Relaxed structures: FeCoNi2B2

Films of FeCoNi2B2 with (110) faces were cut to different thicknesses. Each has the bulk's composition, and bare surfaces. Indices refer to the conventional cell of the ordered crystal (Fmm2). The in-plane lattice was held at the bulk's, and all atoms relaxed.

The (110) surface of FeCoNi2B2 (Fmm2), 3.6 Å film, spin-polarized, relaxed in PBEsol (VASP):
12
Lattice="4.0876 0 0 0 6.9723 0 0 0 15.9904" pbc="T T F"
Ni 2.151 3.479 6.765
Co 1.058 1.26 7.108
Fe 1.066 5.754 7.052
B 3.166 1.85 7.203
B 3.164 5.091 7.242
Ni 3.06 6.968 7.926
Ni 0.115 3.482 8.065
B 0.011 1.605 8.749
B 0.01 5.336 8.787
Fe 2.109 2.268 8.938
Co 2.118 4.746 8.883
Ni 1.024 6.965 9.226

The (110) surface of FeCoNi2B2 (Fmm2), 5.4 Å film, spin-polarized, relaxed in PBEsol (VASP):
18
Lattice="4.0876 0 0 0 6.9723 0 0 0 17.7811" pbc="T T F"
Ni 2.183 3.471 6.617
Fe 1.093 5.793 7.092
Co 1.062 1.22 7.173
B 3.186 1.796 7.207
B 3.164 5.145 7.216
Ni 0.146 3.5 7.691
Ni 3.132 6.957 8.114
B 0.073 1.708 8.891
Fe 2.117 2.338 8.891
Co 2.117 4.663 8.891
B 0.073 5.249 8.891
Ni 1.102 6.957 9.667
Ni 0 3.5 10.09
Co 3.172 1.22 10.608
B 1.047 1.796 10.574
B 1.07 5.145 10.565
Fe 3.141 5.793 10.689
Ni 2.051 3.471 11.164

The (110) surface of FeCoNi2B2 (Fmm2), 7.2 Å film, spin-polarized, relaxed in PBEsol (VASP):
24
Lattice="4.0876 0 0 0 6.9723 0 0 0 19.5717" pbc="T T F"
Ni 2.169 3.477 6.634
Fe 1.084 5.773 7.084
Co 1.074 1.24 7.169
B 3.176 1.814 7.205
B 3.146 5.128 7.233
Ni 0.135 3.495 7.724
Ni 3.131 6.963 8.036
B 0.056 1.733 8.89
Fe 2.118 2.342 8.922
Co 2.104 4.654 8.925
B 0.061 5.223 8.895
Ni 1.099 6.963 9.428
Ni 0.106 3.477 10.144
Co 3.188 1.168 10.647
Fe 3.175 5.828 10.649
B 1.144 1.737 10.677
B 1.149 5.219 10.681
Ni 2.162 3.477 11.536
Ni 1.07 0.009 11.847
B 2.147 1.642 12.338
Co 0.131 4.726 12.403
B 2.116 5.3 12.367
Fe 0.121 2.287 12.488
Ni 3.124 6.964 12.937
